Computed properties of NbMo3Se6Te2 (Cm)

The starting structure is that of MoSe2 (P6_3/mmc), with 1/4 of the Mo replaced by Nb and 1/4 of the Se replaced by Te in one ordered arrangement.

Method
The geometry is from r2SCAN+D3(BJ) (VASP, 450 eV cutoff) under symmetry constraints. Values from rev-vdW-DF2 (VASP) follow a separate relaxation.

Computing times, on virtual CPUs of a shared AMD EPYC server
Method | k-points | One run
r2SCAN+D3(BJ) (VASP) | 9×6×9 | 4.9 min on 16 CPUs
rev-vdW-DF2 (VASP) | 9×6×9 | 3.8 min on 16 CPUs
MS-PBEl (VASP) | 9×6×9 | 6.6 min on 12 CPUs
One run is the wall time to compute the 12-atom cell from scratch, at fixed geometry with those k-points, plus any analysis of its bands, orbitals and charges, which differs between methods.

The density of states is a broadened average over interpolated bands, and can be 20% or more from the value at the Fermi level itself.

Properties
Method | Formation energy (eV/atom) | Volume per atom (Å³) | Density of states within 0.4 eV of E_F (states/eV per atom)
r2SCAN+D3(BJ) | −0.666 | 22.12 | 0.30
rev-vdW-DF2 | −0.598 | 22.09 | 0.35

It has no band gap in r2SCAN+D3(BJ).

Structure
The crystal is monoclinic (Cm). Its primitive cell in extended XYZ format, in Å:
12
Lattice="0 3.3658 0 -1.2065 0 5.7481 12.5213 -1.6829 5.6962" pbc="T T T"
Se 1.263 0 2.274
Se 4.466 0 2.945
Se 10.705 0 6.295
Se 0.666 1.683 5.158
Se 6.884 1.683 8.517
Se 3.852 1.683 5.828
Nb 8.88 1.683 6.873
Mo 2.463 0 4.525
Mo 8.232 0 9.844
Mo 3.063 1.683 1.657
Te 7.124 0 5.517
Te 10.292 1.683 9.233